Relaxed structures: LiNbRhGa

In LiNbRhGa, every Ga atom was replaced by In or Tl. Each began in the structure of LiNbRhGa, and the atoms and the lattice relaxed within its symmetry.

LiNbRhGa (F-43m), relaxed in LDA (GPAW):
{"group": "F-43m", "cell": {"a": 6.024}, "sites": [["Ga", "4d", 0.25, 0.25, 0.75], ["Li", "4a", 0, 0, 0], ["Nb", "4c", 0.25, 0.25, 0.25], ["Rh", "4b", 0, 0, 0.5]]}

LiNbRhGa (F-43m), relaxed in MS1 (VASP):
{"group": "F-43m", "cell": {"a": 6.088}, "sites": [["Ga", "4d", 0.25, 0.25, 0.75], ["Li", "4a", 0, 0, 0], ["Nb", "4c", 0.25, 0.25, 0.25], ["Rh", "4b", 0, 0, 0.5]]}

LiNbRhGa (F-43m), relaxed in PBE0 (VASP):
{"group": "F-43m", "cell": {"a": 6.078}, "sites": [["Ga", "4d", 0.25, 0.25, 0.75], ["Li", "4a", 0, 0, 0], ["Nb", "4c", 0.25, 0.25, 0.25], ["Rh", "4b", 0, 0, 0.5]]}

LiNbRhIn (F-43m), relaxed in PBE0 (VASP):
{"group": "F-43m", "cell": {"a": 6.281}, "sites": [["In", "4d", 0.25, 0.25, 0.75], ["Li", "4a", 0, 0, 0], ["Nb", "4c", 0.25, 0.25, 0.25], ["Rh", "4b", 0, 0, 0.5]]}

LiNbRhTl (F-43m), relaxed in LDA (GPAW):
{"group": "F-43m", "cell": {"a": 6.264}, "sites": [["Li", "4a", 0, 0, 0], ["Nb", "4c", 0.25, 0.25, 0.25], ["Rh", "4b", 0, 0, 0.5], ["Tl", "4d", 0.25, 0.25, 0.75]]}

LiNbRhTl (F-43m), relaxed in MS1 (VASP):
{"group": "F-43m", "cell": {"a": 6.329}, "sites": [["Li", "4a", 0, 0, 0], ["Nb", "4c", 0.25, 0.25, 0.25], ["Rh", "4b", 0, 0, 0.5], ["Tl", "4d", 0.25, 0.25, 0.75]]}

LiNbRhTl (F-43m), relaxed in PBE0 (VASP):
{"group": "F-43m", "cell": {"a": 6.325}, "sites": [["Li", "4a", 0, 0, 0], ["Nb", "4c", 0.25, 0.25, 0.25], ["Rh", "4b", 0, 0, 0.5], ["Tl", "4d", 0.25, 0.25, 0.75]]}
